Relaxed structures: Mg2ZnO3

Biaxial strain was applied to Mg2ZnO3 in the (001) plane. Positive strain is tensile. Indices refer to the conventional cell of the ordered crystal (C2/m). On the cubic axes of the simpler crystal in which Mg and Zn aren't told apart, (001) is of the type {331}. The atoms and the rest of the lattice relaxed, so that the only stress is the imposed one.

Mg2ZnO3 (C2/m), -1.5% biaxial strain in the (001) plane, relaxed in PBE (VASP):
{"group": "C2/m", "cell": {"a": 12.978, "b": 2.985, "c": 6.097, "beta": 103.16}, "sites": [["Mg", "4i", 0.0011, 0, 0.2504], ["Mg", "4i", 0.1667, 0.5, 0.584], ["O", "2b", 0, 0.5, 0], ["O", "2d", 0, 0.5, 0.5], ["O", "4i", 0.1648, 0, 0.8257], ["O", "4i", 0.1667, 0, 0.341], ["Zn", "4i", 0.1677, 0.5, 0.0848]]}

Mg2ZnO3 (C2/m), -0.75% biaxial strain in the (001) plane, relaxed in PBE (VASP):
{"group": "C2/m", "cell": {"a": 13.077, "b": 3.008, "c": 6.072, "beta": 103.25}, "sites": [["Mg", "4i", 0.001, 0, 0.2503], ["Mg", "4i", 0.1667, 0.5, 0.5842], ["O", "2b", 0, 0.5, 0], ["O", "2d", 0, 0.5, 0.5], ["O", "4i", 0.1648, 0, 0.8261], ["O", "4i", 0.1668, 0, 0.3408], ["Zn", "4i", 0.1676, 0.5, 0.0847]]}

Mg2ZnO3 (C2/m), +0.75% biaxial strain in the (001) plane, relaxed in PBE (VASP):
{"group": "C2/m", "cell": {"a": 13.274, "b": 3.053, "c": 6.026, "beta": 103.45}, "sites": [["Mg", "4i", 0.0009, 0, 0.25], ["Mg", "4i", 0.1668, 0.5, 0.5845], ["O", "2b", 0, 0.5, 0], ["O", "2d", 0, 0.5, 0.5], ["O", "4i", 0.1648, 0, 0.8269], ["O", "4i", 0.1668, 0, 0.3403], ["Zn", "4i", 0.1674, 0.5, 0.0846]]}

Mg2ZnO3 (C2/m), +1.5% biaxial strain in the (001) plane, relaxed in PBE (VASP):
{"group": "C2/m", "cell": {"a": 13.373, "b": 3.076, "c": 6.005, "beta": 103.56}, "sites": [["Mg", "4i", 0.0009, 0, 0.2499], ["Mg", "4i", 0.1668, 0.5, 0.5847], ["O", "2b", 0, 0.5, 0], ["O", "2d", 0, 0.5, 0.5], ["O", "4i", 0.1648, 0, 0.8273], ["O", "4i", 0.1668, 0, 0.34], ["Zn", "4i", 0.1673, 0.5, 0.0845]]}

Mg2ZnO3 (C2/m), +1.5% biaxial strain in the (001) plane, other dimensions held, relaxed in PBE (VASP):
{"group": "C2/m", "cell": {"a": 13.373, "b": 3.076, "c": 6.053, "beta": 103.54}, "sites": [["Mg", "4i", 0.0009, 0, 0.25], ["Mg", "4i", 0.1668, 0.5, 0.5846], ["O", "2b", 0, 0.5, 0], ["O", "2d", 0, 0.5, 0.5], ["O", "4i", 0.1649, 0, 0.8272], ["O", "4i", 0.1668, 0, 0.3401], ["Zn", "4i", 0.1674, 0.5, 0.0845]]}
